Relaxed structures: YAlO3

In YAlO3, every Y atom was replaced by Ga, In or La. Each began in the structure of YAlO3, and the atoms and the lattice relaxed within its symmetry.

LaAlO3 (Pm-3m), held on the lattice of YAlO3, relaxed in PBEsol (VASP):
{"group": "Pm-3m", "cell": {"a": 3.677}, "sites": [["Al", "1a", 0, 0, 0], ["La", "1b", 0.5, 0.5, 0.5], ["O", "3d", 0, 0, 0.5]]}
